Relaxed structures: Ti3Pt

In Ti3Pt, one Pt atom in 8 was replaced by Mg, Si or W. All runs used one cell of 32 atoms, in which the atoms and the lattice relaxed.

Ti3Pt (Pm-3n), relaxed in r2SCAN+D3(BJ):
{"group": "Pm-3n", "cell": {"a": 4.99}, "sites": [["Pt", "2a", 0, 0, 0], ["Ti", "6d", 0, 0.25, 0.5]]}

Mg substituting for Pt in Ti3Pt (Pm-3n), 1 in 8, relaxed in r2SCAN:
{"group": "Im-3", "cell": {"a": 10.098}, "sites": [["Mg", "2a", 0, 0, 0], ["Pt", "6b", 0, 0, 0.5], ["Pt", "8c", 0.25, 0.25, 0.25], ["Ti", "24g", 0, 0.1268, 0.2586], ["Ti", "24g", 0, 0.3739, 0.2507]]}

Mg substituting for Pt in Ti3Pt (Pm-3n), 1 in 8, relaxed in PBEsol:
{"group": "Im-3", "cell": {"a": 10.014}, "sites": [["Mg", "2a", 0, 0, 0], ["Pt", "6b", 0, 0, 0.5], ["Pt", "8c", 0.25, 0.25, 0.25], ["Ti", "24g", 0, 0.1265, 0.2585], ["Ti", "24g", 0, 0.3739, 0.2507]]}

Mg substituting for Pt in Ti3Pt (Pm-3n), 1 in 8, relaxed in r2SCAN+D3(BJ):
{"group": "Im-3", "cell": {"a": 10.03}, "sites": [["Mg", "2a", 0, 0, 0], ["Pt", "6b", 0, 0, 0.5], ["Pt", "8c", 0.25, 0.25, 0.25], ["Ti", "24g", 0, 0.1267, 0.2581], ["Ti", "24g", 0, 0.3738, 0.2507]]}

Si substituting for Pt in Ti3Pt (Pm-3n), 1 in 8, relaxed in r2SCAN:
{"group": "Im-3", "cell": {"a": 10.039}, "sites": [["Pt", "6b", 0, 0, 0.5], ["Pt", "8c", 0.25, 0.25, 0.25], ["Si", "2a", 0, 0, 0], ["Ti", "24g", 0, 0.1243, 0.252], ["Ti", "24g", 0, 0.3735, 0.2518]]}

Si substituting for Pt in Ti3Pt (Pm-3n), 1 in 8, relaxed in PBEsol:
{"group": "Im-3", "cell": {"a": 9.956}, "sites": [["Pt", "6b", 0, 0, 0.5], ["Pt", "8c", 0.25, 0.25, 0.25], ["Si", "2a", 0, 0, 0], ["Ti", "24g", 0, 0.1243, 0.2518], ["Ti", "24g", 0, 0.3738, 0.2513]]}

Si substituting for Pt in Ti3Pt (Pm-3n), 1 in 8, relaxed in r2SCAN+D3(BJ):
{"group": "Im-3", "cell": {"a": 9.973}, "sites": [["Pt", "6b", 0, 0, 0.5], ["Pt", "8c", 0.25, 0.25, 0.25], ["Si", "2a", 0, 0, 0], ["Ti", "24g", 0, 0.1242, 0.2517], ["Ti", "24g", 0, 0.3735, 0.2518]]}

W substituting for Pt in Ti3Pt (Pm-3n), 1 in 8, relaxed in r2SCAN:
{"group": "Im-3", "cell": {"a": 10.063}, "sites": [["Pt", "6b", 0, 0, 0.5], ["Pt", "8c", 0.25, 0.25, 0.25], ["Ti", "24g", 0, 0.1284, 0.2486], ["Ti", "24g", 0, 0.3767, 0.2493], ["W", "2a", 0, 0, 0]]}

W substituting for Pt in Ti3Pt (Pm-3n), 1 in 8, relaxed in PBEsol:
{"group": "Im-3", "cell": {"a": 9.979}, "sites": [["Pt", "6b", 0, 0, 0.5], ["Pt", "8c", 0.25, 0.25, 0.25], ["Ti", "24g", 0, 0.1281, 0.249], ["Ti", "24g", 0, 0.3766, 0.2496], ["W", "2a", 0, 0, 0]]}

W substituting for Pt in Ti3Pt (Pm-3n), 1 in 8, relaxed in r2SCAN+D3(BJ):
{"group": "Im-3", "cell": {"a": 9.997}, "sites": [["Pt", "6b", 0, 0, 0.5], ["Pt", "8c", 0.25, 0.25, 0.25], ["Ti", "24g", 0, 0.1284, 0.2488], ["Ti", "24g", 0, 0.3765, 0.2493], ["W", "2a", 0, 0, 0]]}
